Relaxed structures: BaMnP

Films of BaMnP with (100) faces were cut to different thicknesses. Each has the bulk's composition, and bare surfaces. Indices refer to the conventional cell of the ordered crystal (P4/nmm). The in-plane lattice was held at the bulk's, and all atoms relaxed.

The (100) surface of BaMnP (P4/nmm), 3.8 Å film, spin-polarized, relaxed in PBEsol:
6
Lattice="3.7698 0 0 0 10.1774 0 0 0 14.8851" pbc="T T F"
P 0 1.021 6.22
Mn 1.885 10.079 6.585
Ba 0 7.354 7.044
Ba 1.885 2.823 7.841
Mn 0 0.098 8.3
P 1.885 9.157 8.665

The (100) surface of BaMnP (P4/nmm), 5.7 Å film, spin-polarized, relaxed in PBEsol:
9
Lattice="3.7698 0 0 0 10.1774 0 0 0 16.7703" pbc="T T F"
Ba 0 7.551 6.24
P 0 1.163 6.539
Mn 1.885 0.003 6.704
Ba 1.885 2.908 8.385
P 1.885 8.687 8.385
Mn 0 10.018 8.385
Mn 1.885 0.003 10.066
P 0 1.163 10.231
Ba 0 7.551 10.53

The (100) surface of BaMnP (P4/nmm), 7.5 Å film, spin-polarized, relaxed in PBEsol:
12
Lattice="3.7698 0 0 0 10.1774 0 0 0 18.6554" pbc="T T F"
P 0 0.832 6.433
Ba 0 7.405 6.494
Mn 1.885 9.913 6.798
Ba 1.885 2.861 7.854
Mn 0 10.007 8.492
P 1.885 8.678 8.674
P 0 1.5 9.981
Mn 1.885 0.171 10.163
Ba 0 7.316 10.802
Mn 0 0.265 11.857
Ba 1.885 2.772 12.161
P 1.885 9.346 12.222

The (100) surface of BaMnP (P4/nmm), 9.4 Å film, spin-polarized, relaxed in PBEsol:
15
Lattice="3.7698 0 0 0 10.1774 0 0 0 20.5405" pbc="T T F"
Ba 0 7.694 6.259
P 0 1.105 6.508
Mn 1.885 -0.001 6.757
Ba 1.885 2.914 8.193
P 1.885 8.782 8.51
Mn 0 10.103 8.489
Mn 1.885 0.004 10.27
P 0 1.327 10.27
Ba 0 7.053 10.27
P 1.885 8.782 12.031
Mn 0 10.103 12.052
Ba 1.885 2.914 12.348
Mn 1.885 -0.001 13.783
P 0 1.105 14.032
Ba 0 7.694 14.282
